Trigonal Ga3AlIn2N6 from first principles

Ga3AlIn2N6 was modelled from GaAlN2 (P3m1; itself made from GaN by substitution) by replacing 66.7% of the Al by In in an ordered pattern.

r2SCAN: meta-GGA DFT (our DFT code), gave the structure
HSE06@PBE: hybrid DFT (GPAW), at the r2SCAN geometry
SevenNet-0+D3(BJ): machine-learned potential, relaxed for itself

Computing times, on virtual CPUs of a shared Intel Xeon (Granite Rapids) server
Method | k-points | One run
r2SCAN (our DFT code) | 6×6×6 | 2 min on 1 CPU
HSE06@PBE (GPAW) | 3×3×3 | not given
SevenNet-0+D3(BJ) | n/a | under 1 s on 1 CPU
One run is the wall time to compute the 12-atom cell from scratch, at fixed geometry with those k-points, plus any analysis of its bands, orbitals and charges, which differs between methods.

The hardness isn't simulated, but is estimated as 0.151 times the shear modulus, by Teter's empirical rule. In tests on known covalent crystals, that was typically within 20% of the measured hardness, and at times 50% off. It leaves out the hardening of real samples by alloying, dopants and other defects.

The crystal is trigonal, P31m (No. 157), with a = 5.699 Å, c = 5.330 Å. Its sites are N 2b (1/3, 2/3, 0.904), 1a (0, 0, 0.856), 3c (0, 0.6983, 0.364); In 2b (1/3, 2/3, 0.497); Al 1a (0, 0, 0.495); Ga 3c (0, 0.6757, 0.001). Al has 4 N at 1.86 to 1.93 Å; In has 4 N at 2.12 to 2.17 Å; Ga has 4 N at 1.94 to 2.00 Å.

Property | r2SCAN | HSE06@PBE | SevenNet-0+D3(BJ)
Band gap (eV) | 1.66 | 2.40 | n/a
Formation energy (eV/atom) | −0.592 | n/a | −0.535
Volume per atom (Å³) | 12.49 | n/a | 12.62
Bulk modulus (GPa) | 176 | n/a | 172
Vickers hardness estimate (GPa) | 13.7 | n/a | 11.6
Harmonic-mean electron mass (m_e) | 0.161 | n/a | n/a

In r2SCAN the gap is direct in this ordered cell; the valence edge is mainly N p; the conduction edge is mainly N s, Ga s and In s.

At 0 K, r2SCAN finds no imaginary vibration at the zone centre. Its r2SCAN energy of mixing from GaAlN2 and GaInN2 in the P3m1 structure is −18 meV/atom.